Zr2Pt2Te2SSe5 (Pm)

This crystal was derived from Ti2Pt2S3Se5 (Pm; itself made from PtSe2 by substitution) by replacing Ti by Zr, then replacing 66.7% of the S by Te in an ordered pattern.

VASP relaxed the cell in r2SCAN+rVV10, with PBE PAW potentials (S, Se, Zr_sv, Te, Pt), a 450 eV cutoff, Gaussian smearing of 0.1 eV. A copy was also relaxed with rev-vdW-DF2 (VASP).

Computing times, on virtual CPUs of a shared Intel Xeon server
Method | k-points | One run
r2SCAN+rVV10 (VASP) | 5×8×3 | 3.3 min on 8 CPUs
rev-vdW-DF2 (VASP) | 5×8×3 | 1.9 min on 4 CPUs
MS0 (VASP) | 5×8×3 | 7.5 min on 2 CPUs
HSE06 (VASP) | 6×8×4 | 86 min on 16 CPUs
One run is the wall time to compute the 12-atom cell from scratch, at fixed geometry with those k-points, plus any analysis of its bands, orbitals and charges, which differs between methods. HSE06 (VASP) takes its exact exchange from every second k-point along each axis.

The formation energy's elemental references include the S8 molecule. The density of states is a broadened average over interpolated bands, and can be 20% or more from the value at the Fermi level itself.

Monoclinic, Pm (No. 6), with a = 6.539 Å, b = 3.782 Å, c = 11.911 Å, β = 91.3°
Te 1a (0.684, 0, 0.1499), 1a (0.320, 0, 0.3819)
S 1b (0.820, 1/2, 0.4110)
Zr 1a (0.012, 0, 0.9893), 1b (0.505, 1/2, 0.9904)
Se 1a (0.659, 0, 0.6198), 1b (0.834, 1/2, 0.8598), 1b (0.165, 1/2, 0.6068), 1a (0.339, 0, 0.8588), 1b (0.178, 1/2, 0.1228)
Pt 1a (0.984, 0, 0.5052), 1b (0.499, 1/2, 0.5043)

Property | r2SCAN+rVV10 | rev-vdW-DF2
Formation energy (eV/atom) | −0.933 | −0.808
Volume per atom (Å³) | 24.54 | 23.98
Density of states within 0.4 eV of E_F (states/eV per atom) | 0.15 | 0.22

It has no band gap in r2SCAN+rVV10, and the states at the Fermi level are mainly Zr d and Se p.

Its r2SCAN+rVV10 energy of mixing from Zr2Pt2S3Se5 and Zr2Pt2Te3Se5 in the Pm structure is +30 meV/atom.